Computed properties of BaZn3Al (I4mm)

This crystal was derived from SrZn3Al (I4mm) by replacing Sr by Ba.

We optimised the atoms and lattice with plane-wave r2SCAN, keeping the symmetry. For comparison we relaxed it with the hybrid HSE06.

Computing times, on virtual CPUs of a shared AMD EPYC server
Method | k-points | One run
r2SCAN | 9×9×9 | 58 s on 1 CPU
r2SCAN+rVV10 | 9×9×9 | 55 s on 2 CPUs
HSE06 | 7×7×7 | 48 s on 4 CPUs
One run is the wall time to compute the 5-atom cell from scratch, at fixed geometry with those k-points, plus any analysis of its bands, orbitals and charges, which differs between methods.

The plasma energy is the unscreened one, from the bands' slopes on the Fermi surface, which was sampled on a fine grid of its own, and not on the k-mesh. It is not the plasmon's energy, which is shifted by transitions between bands. Among metals that have been measured, Drude fits to optical data mostly come within 10% of such values for simple and noble metals. They are up to about 40% lower for transition metals and their compounds, and lower still for strongly correlated ones. The mean over directions is a root mean square. The product ρλ of resistivity and mean free path follows from the Fermi surface alone, which was sampled on a fine grid of its own, and not on the k-mesh. It assumes one mean free path λ for all electrons, and gives neither ρ nor λ by itself. The smaller it is, the less resistivity a thin film's or wire's surfaces add. As a guide to real films it is rough: among metals that have been measured, fits to resistivity against thickness match it for some, and are larger for most, at times tenfold. The mean over directions is a harmonic one. HSE06 tends to make a metal's bands too wide and its moments too large, so a GGA is often nearer to measurement.

Method | Formation energy (eV/atom) | Volume per atom (Å³) | Drude plasma energy (mean over directions), in eV | Resistivity times mean free path, ρλ (mean over directions), in 10⁻¹⁶ Ω m²
r2SCAN | −0.207 | 22.41 | 4.93 | 13.9
HSE06 | −0.182 | 23.12 | n/a | n/a

It has no band gap in r2SCAN. It has none in HSE06 either.

At 0 K, PBEsol in a DFT program finds an imaginary vibration in a supercell of 135 atoms, which may only come from too few k-points, though HSE06 finds no imaginary vibration at the zone centre.

The crystal is tetragonal (I4mm). Its primitive cell in fractional coordinates:
a, b, c = 4.585, 4.585, 6.238 Å; α, β, γ = 111.56°, 68.44°, 90°
Al 0.6324 0.3676 0.7352
Zn 0.3781 0.6219 0.2439
Zn 0.7519 0.7481 0.4962
Zn 0.2519 0.2481 0.4962
Ba 0.0023 0.9977 0.9953